Relaxed structures: CoPt2NiSi2

Films of CoPt2NiSi2 with (11-20) faces were cut to different thicknesses. Each has the bulk's composition, and bare surfaces. The in-plane lattice was held at the bulk's, and all atoms relaxed.

CoPt2NiSi2 (R3m), relaxed in PBEsol (VASP):
{"group": "R3m", "cell": {"a": 3.827, "c": 19.089}, "sites": [["Co", "3a", 0, 0, 0.0436], ["Ni", "3a", 0, 0, 0.4572], ["Pt", "3a", 0, 0, 0.6267], ["Pt", "3a", 0, 0, 0.8724], ["Si", "3a", 0, 0, 0.1603], ["Si", "3a", 0, 0, 0.3398]]}

The (11-20) surface of CoPt2NiSi2 (R3m), 3.8 Å film, relaxed in PBEsol (VASP):
12
Lattice="6.7358 0 0 -2.1745 6.2619 0 0 0 14.9136" pbc="T T F"
Ni 3.797 0.392 6.209
Co 5.199 2.739 6.269
Si 5.969 0.572 6.659
Si 3.056 2.565 6.689
Pt 1.205 4.084 6.686
Pt -1.086 5.304 6.698
Pt 2.292 0.953 8.228
Pt 0.001 2.173 8.215
Si 1.969 5.695 8.224
Si 4.882 3.703 8.255
Co 4.112 5.87 8.645
Ni 2.71 3.523 8.705

The (11-20) surface of CoPt2NiSi2 (R3m), 5.7 Å film, spin-polarized, relaxed in PBEsol (VASP):
18
Lattice="6.7358 0 0 -2.1745 6.2619 0 0 0 16.8271" pbc="T T F"
Ni 4.007 0.29 6.544
Si 6.189 0.87 6.513
Si 2.856 2.253 6.497
Co 5.05 2.861 6.491
Pt 1.119 3.881 6.584
Pt -1.018 5.48 6.569
Pt 2.285 0.948 8.414
Pt -0.058 2.214 8.414
Ni 3.095 3.469 8.414
Si 5.217 4.146 8.414
Si 1.585 5.266 8.414
Co 3.715 5.912 8.414
Pt 1.119 3.881 10.243
Ni 4.007 0.29 10.283
Si 6.189 0.87 10.314
Si 2.856 2.253 10.33
Co 5.05 2.861 10.336
Pt -1.018 5.48 10.258

The (11-20) surface of CoPt2NiSi2 (R3m), 7.7 Å film, spin-polarized, relaxed in PBEsol (VASP):
24
Lattice="6.7358 0 0 -2.1745 6.2619 0 0 0 18.7407" pbc="T T F"
Ni 4.052 0.321 6.526
Si 2.862 2.232 6.493
Co 5.048 2.85 6.492
Si 6.239 0.919 6.55
Pt 1.11 3.841 6.552
Pt -1.014 5.476 6.578
Si 1.608 5.266 8.341
Pt 2.3 0.884 8.438
Ni 3.042 3.421 8.432
Si 5.154 4.112 8.391
Co 3.725 5.955 8.423
Pt -0.024 2.293 8.479
Ni 4.129 0.29 10.309
Si 6.241 0.981 10.35
Co 4.813 2.824 10.317
Pt 1.213 4.015 10.302
Pt -1.111 5.424 10.262
Si 2.695 2.135 10.4
Pt 2.198 0.71 12.188
Pt 0.074 2.345 12.162
Ni 2.965 3.452 12.215
Si 5.152 4.05 12.19
Si 1.775 5.363 12.247
Co 3.961 5.981 12.249
